Relaxed structures: MgTiFe4

A uniaxial stress strained MgTiFe4 along [111]. Positive strain is tensile. The atoms and the rest of the lattice relaxed, so that the only stress is the imposed one.

MgTiFe4 (F-43m), spin-polarized, relaxed in PBEsol (VASP) (doubtful):
{"group": "F-43m", "cell": {"a": 6.673}, "sites": [["Fe", "16e", 0.1253, 0.1253, 0.3747], ["Mg", "4a", 0, 0, 0], ["Ti", "4d", 0.25, 0.25, 0.75]]}

MgTiFe4 (F-43m), spin-polarized, relaxed in LDA (our DFT code):
{"group": "F-43m", "cell": {"a": 6.581}, "sites": [["Fe", "16e", 0.1252, 0.1252, 0.6252], ["Mg", "4a", 0, 0, 0], ["Ti", "4c", 0.25, 0.25, 0.25]]}

MgTiFe4 (F-43m), spin-polarized, relaxed in r2SCAN+rVV10 (our DFT code) (doubtful):
{"group": "F-43m", "cell": {"a": 6.86}, "sites": [["Fe", "16e", 0.1248, 0.1248, 0.3752], ["Mg", "4a", 0, 0, 0], ["Ti", "4d", 0.25, 0.25, 0.75]]}

MgTiFe4 (F-43m), -0.5% uniaxial strain along [111], spin-polarized, relaxed in PBEsol (VASP) (doubtful):
{"group": "R3m", "cell": {"a": 4.724, "c": 11.5}, "sites": [["Fe", "3a", 0, 0, 0.3748], ["Fe", "9b", 0.0007, 0.5003, 0.8751], ["Mg", "3a", 0, 0, 0], ["Ti", "3a", 0, 0, 0.7498]]}

MgTiFe4 (F-43m), -0.5% uniaxial strain along [111], spin-polarized, relaxed in LDA (our DFT code):
{"group": "R3m", "cell": {"a": 4.66, "c": 11.342}, "sites": [["Fe", "3a", 0, 0, 0.3749], ["Fe", "9b", 0.0005, 0.5002, 0.8751], ["Mg", "3a", 0, 0, 0], ["Ti", "3a", 0, 0, 0.7498]]}

MgTiFe4 (F-43m), -0.5% uniaxial strain along [111], spin-polarized, relaxed in r2SCAN+rVV10 (our DFT code) (doubtful):
{"group": "R3m", "cell": {"a": 4.855, "c": 11.823}, "sites": [["Fe", "3a", 0, 0, 0.6248], ["Fe", "9b", 0.0007, 0.5003, 0.125], ["Mg", "3a", 0, 0, 0.9999], ["Ti", "3a", 0, 0, 0.2503]]}

MgTiFe4 (F-43m), +0.5% uniaxial strain along [111], spin-polarized, relaxed in PBEsol (VASP) (doubtful):
{"group": "R3m", "cell": {"a": 4.713, "c": 11.615}, "sites": [["Fe", "3a", 0, 0, 0.3747], ["Fe", "9b", 0.0007, 0.5004, 0.875], ["Mg", "3a", 0, 0, 0], ["Ti", "3a", 0, 0, 0.7502]]}

MgTiFe4 (F-43m), +0.5% uniaxial strain along [111], spin-polarized, relaxed in LDA (our DFT code):
{"group": "R3m", "cell": {"a": 4.648, "c": 11.456}, "sites": [["Fe", "3a", 0, 0, 0.3748], ["Fe", "9b", 0.0004, 0.5002, 0.875], ["Mg", "3a", 0, 0, 0], ["Ti", "3a", 0, 0, 0.7502]]}

MgTiFe4 (F-43m), +0.5% uniaxial strain along [111], spin-polarized, relaxed in r2SCAN+rVV10 (our DFT code) (doubtful):
{"group": "R3m", "cell": {"a": 4.846, "c": 11.942}, "sites": [["Fe", "3a", 0, 0, 0.3753], ["Fe", "9b", 0.1669, 0.3339, 0.2082], ["Mg", "3a", 0, 0, 0.9999], ["Ti", "3a", 0, 0, 0.7503]]}

MgTiFe4 (F-43m), +1% uniaxial strain along [111], spin-polarized, relaxed in PBEsol (VASP) (doubtful):
{"group": "R3m", "cell": {"a": 4.707, "c": 11.673}, "sites": [["Fe", "3a", 0, 0, 0.6254], ["Fe", "9b", 0.167, 0.334, 0.4583], ["Mg", "3a", 0, 0, 0.0001], ["Ti", "3a", 0, 0, 0.2495]]}

MgTiFe4 (F-43m), +1% uniaxial strain along [111], spin-polarized, relaxed in LDA (our DFT code):
{"group": "R3m", "cell": {"a": 4.642, "c": 11.513}, "sites": [["Fe", "3a", 0, 0, 0.3747], ["Fe", "9b", 0.0004, 0.5002, 0.875], ["Mg", "3a", 0, 0, 0.9999], ["Ti", "3a", 0, 0, 0.7505]]}

MgTiFe4 (F-43m), +1% uniaxial strain along [111], spin-polarized, relaxed in r2SCAN+rVV10 (our DFT code) (doubtful):
{"group": "R3m", "cell": {"a": 4.842, "c": 12.001}, "sites": [["Fe", "3a", 0, 0, 0.3754], ["Fe", "9b", 0.1669, 0.3338, 0.2081], ["Mg", "3a", 0, 0, 0.9999], ["Ti", "3a", 0, 0, 0.7505]]}

MgTiFe4 (F-43m), +1% uniaxial strain along [111], other dimensions held, spin-polarized, relaxed in PBEsol (VASP) (doubtful):
{"group": "R3m", "cell": {"a": 4.718, "c": 11.673}, "sites": [["Fe", "3a", 0, 0, 0.6254], ["Fe", "9b", 0.167, 0.3341, 0.4583], ["Mg", "3a", 0, 0, 0.0001], ["Ti", "3a", 0, 0, 0.2496]]}

MgTiFe4 (F-43m), +1% uniaxial strain along [111], other dimensions held, spin-polarized, relaxed in LDA (our DFT code):
{"group": "R3m", "cell": {"a": 4.654, "c": 11.513}, "sites": [["Fe", "3a", 0, 0, 0.6253], ["Fe", "9b", 0.1669, 0.3338, 0.4583], ["Mg", "3a", 0, 0, 0.0001], ["Ti", "3a", 0, 0, 0.2496]]}

MgTiFe4 (F-43m), +1% uniaxial strain along [111], other dimensions held, spin-polarized, relaxed in r2SCAN+rVV10 (our DFT code) (doubtful):
{"group": "R3m", "cell": {"a": 4.851, "c": 12.001}, "sites": [["Fe", "3a", 0, 0, 0.3754], ["Fe", "9b", 0.167, 0.3339, 0.2081], ["Mg", "3a", 0, 0, 0.9999], ["Ti", "3a", 0, 0, 0.7504]]}
